Relaxed structures: Cs2ZrCl6

One point defect at a time was put into Cs2ZrCl6: Zr vacancy; Cs vacancy; Zr interstitial. The perfect cell has 36 atoms. Its lattice was held, and the atoms relaxed.

A neutral Zr vacancy in Cs2ZrCl6 (Fm-3m), 36-atom cell, spin-polarized, relaxed in r2SCAN (VASP):
35
Lattice="0 0 -10.4838 0 -10.4838 0 -10.4838 0 0" pbc="T T T"
Cl -10.074 -8.089 -10.434
Cl -8.221 -10.004 -10.299
Cl -2.118 -10.435 -9.672
Cl -0.731 -0.027 -8.263
Cs -7.978 -2.469 -8.163
Cl -5.294 -5.193 -8.067
Cs -7.774 -7.728 -7.849
Cl 0.001 -5.235 -7.768
Cs -2.753 -2.851 -7.777
Cl -5.235 -10.454 -7.727
Cs -2.724 -7.623 -7.726
Cl -0.006 -2.762 -5.354
Cl -7.736 -10.458 -5.29
Cl -10.424 -7.727 -5.332
Zr -10.407 -5.232 -5.283
Cl -7.959 -5.182 -5.297
Cl -5.308 -2.475 -5.283
Zr -5.249 -0.002 -5.254
Cl -2.776 -0.031 -5.252
Cl -5.223 -8.012 -5.194
Cl -2.426 -5.286 -5.2
Cl -10.406 -5.274 -2.824
Cl -5.227 -0.029 -2.769
Cs -2.659 -2.765 -2.725
Cs -7.862 -7.943 -2.592
Cs -7.917 -2.528 -2.621
Cs -2.335 -8.016 -2.513
Cl -5.197 -5.305 -2.534
Cl -0.229 -0.496 -2.248
Cl -0.076 -2.406 -0.394
Zr -5.209 -5.251 -0.084
Cl -7.668 -5.207 -0.089
Cl -5.158 -2.757 -0.072
Cl -5.138 -7.721 0
Cl -2.725 -5.252 -0.009

A neutral Cs vacancy in Cs2ZrCl6 (Fm-3m), 36-atom cell, spin-polarized, relaxed in r2SCAN (VASP):
{"group": "P-43m", "cell": {"a": 10.484}, "sites": [["Cl", "12i", 0.014, 0.249, 0.751], ["Cl", "12i", 0.2471, 0.2471, 0.5138], ["Cs", "1a", 0, 0, 0], ["Cs", "3c", 0, 0.5, 0.5], ["Cs", "3d", 0, 0, 0.5], ["Zr", "4e", 0.2523, 0.2523, 0.7477]]}

A neutral Cs vacancy in Cs2ZrCl6 (Fm-3m), 36-atom cell, spin-polarized, relaxed in PBEsol (Quantum ESPRESSO):
{"group": "P-43m", "cell": {"a": 10.354}, "sites": [["Cl", "12i", 0.0129, 0.2489, 0.7511], ["Cl", "12i", 0.2469, 0.2469, 0.5122], ["Cs", "1a", 0, 0, 0], ["Cs", "3c", 0, 0.5, 0.5], ["Cs", "3d", 0, 0, 0.5], ["Zr", "4e", 0.2524, 0.2524, 0.7476]]}

A neutral Zr interstitial in Cs2ZrCl6 (Fm-3m), 36-atom cell, spin-polarized, relaxed in r2SCAN (VASP):
{"group": "Pm-3m", "cell": {"a": 10.484}, "sites": [["Cl", "6e", 0, 0, 0.2371], ["Cl", "6f", 0.2456, 0.5, 0.5], ["Cl", "12h", 0, 0.2628, 0.5], ["Cs", "8g", 0.2446, 0.2446, 0.2446], ["Zr", "1a", 0, 0, 0], ["Zr", "1b", 0.5, 0.5, 0.5], ["Zr", "3c", 0, 0.5, 0.5]]}

A neutral Zr interstitial in Cs2ZrCl6 (Fm-3m), 36-atom cell, spin-polarized, relaxed in PBEsol (Quantum ESPRESSO):
{"group": "Pm-3m", "cell": {"a": 10.354}, "sites": [["Cl", "6e", 0, 0, 0.2385], ["Cl", "6f", 0.2475, 0.5, 0.5], ["Cl", "12h", 0, 0.2615, 0.5], ["Cs", "8g", 0.2439, 0.2439, 0.2439], ["Zr", "1a", 0, 0, 0], ["Zr", "1b", 0.5, 0.5, 0.5], ["Zr", "3c", 0, 0.5, 0.5]]}
